Trigonal Ba2CoVO6 from first principles

The starting structure is that of BaCoO3 (Cm), with the Co on one of its sites replaced by V.

VASP relaxed the atoms and the lattice in PBE+U, with PBE PAW potentials (O, V_pv, Co, Ba_sv_GW), a 520 eV cutoff, Gaussian smearing of 0.05 eV, U = 3.25 eV on V d, U = 3.32 eV on Co d and 5×5×5 k-points along the computed cell's own vectors. r2SCAN was run once at that geometry, with no U, from the same starting spins. The spins are collinear and spin–orbit coupling is left out, so no moment has an orbital part. An atom's moment is the part within a sphere round it, so the atoms' moments needn't add up to the cell's.

Computing times, on virtual CPUs of a shared Intel Xeon server
Method | k-points | Work | Runs | Total CPU time
PBE+U (VASP) | 5×5×5 | 1 cell of 10 atoms, relaxed | 16 | 6 h
r2SCAN (VASP) | 5×5×5 | 1 cell of 10 atoms, fixed geometry | 1 | 8.5 min
A total includes any relaxation, mostly from another method's geometry, and further runs for band edges, spin states, other properties or references, whose cells and meshes can differ.

The PBE+U formation energy is against the pure elements, each relaxed by the same method but with no U on V or Co. It includes the fitted corrections of Wang et al. (2021) that the Materials Project uses: −0.687 eV for each O, −1.700 eV for each V and −1.638 eV for each Co. In a test on known compounds, such values lay typically 0.05 eV per atom from measured enthalpies, and over 0.18 in one case of ten. It doesn't show whether the crystal is stable against other compounds.

Property | Method and value
Net spin moment of the 10-atom cell | PBE+U gives 0.00 μB, r2SCAN gives 0.00 μB
Formation energy | PBE+U gives −2.543 eV/atom
Volume | PBE+U gives 13.82 Å³ per atom

In PBE+U the state given has no atom with a moment of 0.1 μB or more, and a gap at the computed k-points. Its spins started with sizes of 3 μB on V and 0.6 μB on Co. The crystal was first relaxed from a start with parallel spins, and two other patterns of signs were then tried at that geometry. Both ended with much the same moments as the first. An order that wasn't tried may lie lower. The same was done from high starting moments on Co, which ended 86 meV per atom higher, with up to 2.9 μB on Co. The relaxation kept the symmetry of the atoms and their starting spins. Any distortions of under 0.02 Å were then averaged out. The crystal started in the space group Cm and ended in P-3m1.

The crystal is trigonal (P-3m1). Its 10-atom cell in POSCAR format:
Ba2CoVO6
1.0
4.9883 -2.88 0.0097
4.9883 2.88 0.0097
-0.0094 0 4.8105
O V Co Ba
6 1 1 2
Direct
0.8503 0.8503 0.0023
0.7007 0.1497 0.4977
0.2993 0.8503 0.0023
0.8503 0.2993 0.0023
0.1497 0.7007 0.4977
0.1497 0.1497 0.4977
0 0 0.25
0 0 0.75
0.3333 0.3333 0.9782
0.6667 0.6667 0.5218

Spin moments in μB, in the same order of atoms:
PBE+U: 0.00 0.00 0.00 0.00 0.00 0.00 0.00 0.00 0.00 0.00
r2SCAN: 0.00 0.00 0.00 0.00 0.00 0.00 0.00 0.00 0.00 0.00